Relaxed structures: Mo2S3Se

One point defect at a time was put into Mo2S3Se: Mo vacancy (site 1 of 4); Mo vacancy (site 2 of 4). The perfect cell has 36 atoms. Its lattice was held, and the atoms relaxed.

Mo2S3Se (R3m), relaxed in r2SCAN+rVV10:
{"group": "R3m", "cell": {"a": 3.207, "c": 75.356}, "sites": [["Mo", "3a", 0, 0, 0], ["Mo", "3a", 0, 0, 0.2519], ["Mo", "3a", 0, 0, 0.4997], ["Mo", "3a", 0, 0, 0.7481], ["S", "3a", 0, 0, 0.0611], ["S", "3a", 0, 0, 0.3129], ["S", "3a", 0, 0, 0.3539], ["S", "3a", 0, 0, 0.6056], ["S", "3a", 0, 0, 0.8126], ["S", "3a", 0, 0, 0.8536], ["Se", "3a", 0, 0, 0.104], ["Se", "3a", 0, 0, 0.5626]]}

A neutral Mo vacancy (site 1 of 4) in Mo2S3Se (R3m), 36-atom cell, relaxed in r2SCAN+D3(BJ):
35
Lattice="4.8044 -2.7738 0 4.8044 2.7738 0 -1.6015 0.9246 24.9421" pbc="T T T"
Mo 4.803 2.774 0.342
S 3.217 -1.756 1.516
S 1.672 0.865 1.517
S 4.717 0.891 1.516
S 4.806 -0.927 4.515
S 3.203 1.85 4.515
S 6.405 1.847 4.515
Mo 3.203 -1.849 6.046
Mo 1.603 0.923 6.046
Mo 4.804 0.923 6.046
Se 4.805 -0.926 7.747
Se 3.203 1.848 7.747
Se 6.406 1.848 7.747
S 0.001 -0.001 10.934
S 3.204 -0.001 10.934
S 6.407 -0.001 10.934
Mo 1.603 -0.925 12.478
Mo 4.805 -0.925 12.478
Mo 3.204 1.848 12.478
S 0.001 -0.001 14.022
S 3.204 -0.001 14.022
S 6.407 -0.001 14.022
Se 3.203 -1.848 17.165
Se 1.602 0.925 17.167
Se 4.805 0.925 17.166
Mo -0.001 0 18.868
Mo 3.204 0.001 18.869
Mo 6.406 0.002 18.869
S 3.203 -1.848 20.393
S 1.602 0.925 20.401
S 4.805 0.925 20.401
S 1.689 -0.957 23.457
S 4.729 -0.984 23.458
S 3.184 1.944 23.456
Mo 1.6 0.925 24.634

A neutral Mo vacancy (site 1 of 4) in Mo2S3Se (R3m), 36-atom cell, relaxed in rVV10:
35
Lattice="4.8789 -2.8168 0 4.8789 2.8169 0 -1.6262 0.9389 25.0674" pbc="T T T"
Mo -0.003 0.002 0.35
S 3.261 -1.786 1.528
S 1.695 0.883 1.531
S 4.792 0.907 1.529
S 4.881 -0.942 4.526
S 3.253 1.877 4.526
S 6.504 1.875 4.526
Mo 1.628 0.936 6.077
Mo 4.879 0.936 6.077
Mo 8.132 0.937 6.077
Se 4.88 -0.942 7.812
Se 3.254 1.876 7.811
Se 6.506 1.875 7.812
S 0.002 -0.002 10.975
S 3.255 -0.002 10.975
S 6.507 -0.002 10.975
Mo 1.629 -0.941 12.541
Mo 4.881 -0.941 12.541
Mo 3.255 1.876 12.541
S 0.002 -0.002 14.105
S 3.255 -0.002 14.106
S 6.507 -0.002 14.105
Se 3.253 -1.876 17.232
Se 1.626 0.94 17.235
Se 4.879 0.94 17.233
Mo -0.001 0 18.969
Mo 3.254 0.001 18.969
Mo 6.505 0.003 18.969
S 3.253 -1.876 20.513
S 1.626 0.94 20.519
S 4.879 0.94 20.522
S 1.709 -0.97 23.556
S 4.803 -0.99 23.559
S 3.236 1.972 23.556
Mo 1.623 0.942 24.739

A neutral Mo vacancy (site 1 of 4) in Mo2S3Se (R3m), 36-atom cell, relaxed in r2SCAN+rVV10:
35
Lattice="4.8109 -2.7776 0 4.8109 2.7776 0 -1.6036 0.9259 25.1186" pbc="T T T"
Mo -0.001 0 0.344
S 3.221 -1.758 1.518
S 1.675 0.867 1.517
S 4.721 0.893 1.518
S 4.813 -0.928 4.55
S 3.208 1.853 4.55
S 6.413 1.85 4.55
Mo 3.207 -1.852 6.082
Mo 1.605 0.925 6.082
Mo 4.811 0.924 6.082
Se 4.811 -0.927 7.785
Se 3.208 1.851 7.785
Se 6.415 1.851 7.785
S 0.001 0 11.02
S 3.208 0 11.02
S 6.415 0 11.02
Mo 1.604 -0.926 12.566
Mo 4.812 -0.926 12.566
Mo 3.208 1.851 12.566
S 0.001 0 14.112
S 3.208 0 14.112
S 6.415 0 14.112
Se 3.207 -1.851 17.305
Se 1.604 0.927 17.307
Se 4.811 0.927 17.305
Mo 0 0 19.009
Mo 3.208 0 19.009
Mo 6.415 0.002 19.009
S 3.207 -1.851 20.535
S 1.604 0.927 20.544
S 4.811 0.927 20.543
S 1.693 -0.958 23.632
S 4.736 -0.989 23.631
S 3.19 1.947 23.633
Mo 1.603 0.926 24.809

A neutral Mo vacancy (site 2 of 4) in Mo2S3Se (R3m), 36-atom cell, relaxed in r2SCAN+D3(BJ):
35
Lattice="4.8044 -2.7738 0 4.8044 2.7738 0 -1.6015 0.9246 24.9421" pbc="T T T"
Mo 0.001 0 0.025
Mo 3.204 -0.001 0.025
Mo 6.408 -0.001 0.025
S 3.204 -1.85 1.568
S 1.603 0.924 1.568
S 4.806 0.924 1.565
S 4.81 -0.972 4.535
S 1.645 -0.906 4.535
S 3.183 1.861 4.55
Mo 3.206 -1.851 5.961
Mo 1.604 0.923 5.961
Se 4.801 -0.905 7.727
Se 6.387 1.842 7.727
Se 3.197 1.853 7.741
S 3.202 0.002 10.94
S 6.403 0.002 10.94
S 4.803 2.774 10.94
Mo 1.6 -0.923 12.486
Mo 4.803 -0.924 12.486
Mo 3.201 1.85 12.486
S -0.002 0.001 14.029
S 3.201 0.001 14.029
S 6.404 0.001 14.029
Se 3.203 -1.849 17.184
Se 1.601 0.925 17.184
Se 4.804 0.925 17.184
Mo 0 0 18.887
Mo 3.203 0 18.887
Mo 6.406 0 18.887
S 3.203 -1.849 20.414
S 1.601 0.925 20.414
S 4.804 0.925 20.414
S 1.603 -0.925 23.425
S 4.806 -0.925 23.425
S 3.204 1.849 23.425

A neutral Mo vacancy (site 2 of 4) in Mo2S3Se (R3m), 36-atom cell, relaxed in rVV10:
35
Lattice="4.8789 -2.8168 0 4.8789 2.8169 0 -1.6262 0.9389 25.0674" pbc="T T T"
Mo 0.001 0 0.019
Mo 3.253 -0.001 0.019
Mo 6.507 -0.001 0.019
S 3.254 -1.878 1.583
S 1.627 0.938 1.583
S 4.88 0.938 1.581
S 4.88 -0.971 4.554
S 1.654 -0.924 4.554
S 3.228 1.892 4.555
Mo 3.253 -1.878 5.984
Mo 1.627 0.939 5.984
Se 4.878 -0.922 7.794
Se 3.266 1.87 7.796
Se 6.49 1.87 7.794
S 3.253 0.001 10.981
S 6.504 0.001 10.981
S 4.878 2.816 10.981
Mo 1.626 -0.938 12.55
Mo 4.878 -0.939 12.55
Mo 3.252 1.878 12.55
S -0.001 0 14.113
S 3.252 0.001 14.113
S 6.504 0.001 14.114
Se 3.252 -1.878 17.251
Se 1.626 0.939 17.251
Se 4.878 0.939 17.251
Mo 0 0 18.989
Mo 3.252 0 18.989
Mo 6.505 0 18.989
S 3.252 -1.878 20.535
S 1.626 0.939 20.535
S 4.879 0.939 20.535
S 1.627 -0.939 23.523
S 4.88 -0.939 23.523
S 3.254 1.877 23.523

A neutral Mo vacancy (site 2 of 4) in Mo2S3Se (R3m), 36-atom cell, relaxed in r2SCAN+rVV10:
35
Lattice="4.8109 -2.7776 0 4.8109 2.7776 0 -1.6036 0.9259 25.1186" pbc="T T T"
Mo 0.028 -0.015 0.035
Mo 3.234 -0.016 0.035
Mo 6.442 -0.016 0.035
S 1.632 0.91 1.578
S 4.838 0.91 1.576
S 8.046 0.909 1.578
S 4.88 -1.031 4.549
S 1.729 -0.933 4.549
S 3.293 1.802 4.66
Mo 3.254 -1.869 6.006
Mo 1.642 0.893 6.006
Se 4.798 -0.84 7.743
Se 6.334 1.82 7.743
Se 3.099 1.914 7.84
S 3.165 0.025 11.021
S 6.371 0.025 11.025
S 4.769 2.801 11.021
Mo 1.562 -0.901 12.57
Mo 4.769 -0.902 12.57
Mo 3.165 1.876 12.57
S -0.041 0.024 14.114
S 3.166 0.024 14.114
S 6.373 0.024 14.115
Se 3.203 -1.849 17.309
Se 1.6 0.928 17.309
Se 4.807 0.928 17.309
Mo -0.004 0.002 19.013
Mo 3.204 0.002 19.013
Mo 6.411 0.002 19.013
S 3.204 -1.85 20.543
S 1.601 0.928 20.543
S 4.808 0.928 20.543
S 1.631 -0.942 23.608
S 4.838 -0.941 23.608
S 3.234 1.836 23.608
